Crystal record: FeIrCo12 (R-3)

FeIrCo12 was derived from IrCo6 (R-3; itself made from Co by substitution) by replacing 50% of the Ir by Fe in an ordered pattern.

PBEsol: plane-wave DFT (VASP), gave the structure
SevenNet-l3i5: machine-learned potential, relaxed for itself
revTPSS: meta-GGA DFT (VASP), at the PBEsol geometry
LDA: plane-wave DFT (GPAW), at the PBEsol geometry

Computing times, on virtual CPUs of a shared Intel Xeon server
Method | k-points | One run
PBEsol (VASP) | 6×6×6 | not given
LDA (GPAW) | 6×6×6 | 7.5 min on 8 CPUs
revTPSS (VASP) | 6×6×6 | not given
SevenNet-l3i5 | n/a | under 1 s on 1 CPU
One run is the wall time to compute the 14-atom cell from scratch, at fixed geometry with those k-points, plus any analysis of its bands, orbitals and charges, which differs between methods.

The density of states is a broadened average over interpolated bands, and can be 20% or more from the value at the Fermi level itself. The spins were started parallel, and another order may lie lower.

Property | Method and value
Formation energy (eV/atom) | PBEsol gives 0.033, SevenNet-l3i5 gives 0.034
Spin moment per atom (μB) | PBEsol gives 1.58, revTPSS gives 1.67, LDA gives 1.47
Volume per atom (Å³) | PBEsol gives 10.76, SevenNet-l3i5 gives 11.21
Bulk modulus (GPa) | SevenNet-l3i5 gives 140
Density of states within 0.4 eV of E_F (states/eV per atom) | PBEsol gives 1.25, revTPSS gives 1.06, LDA gives 1.42

It has no band gap in PBEsol, and the states at the Fermi level are mainly Co d. In Quantum ESPRESSO, PBEsol gives a density of states within 0.4 eV of E_F of 1.14 states/eV per atom.

At 0 K, SevenNet-l3i5 finds no imaginary vibration at the zone centre. In PBEsol it is unstable against its elements.

data_FeIrCo12
_symmetry_space_group_name_H-M 'R-3'
_symmetry_Int_Tables_number 148
_cell_length_a 6.555
_cell_length_b 6.555
_cell_length_c 12.147
_cell_angle_alpha 90
_cell_angle_beta 90
_cell_angle_gamma 120
loop_
_atom_site_label
_atom_site_fract_x
_atom_site_fract_y
_atom_site_fract_z
Co1 0.2395 0.047 0.3309
Co2 0.1908 0.2333 0.168
Fe1 0 0 0
Ir1 0 0 0.5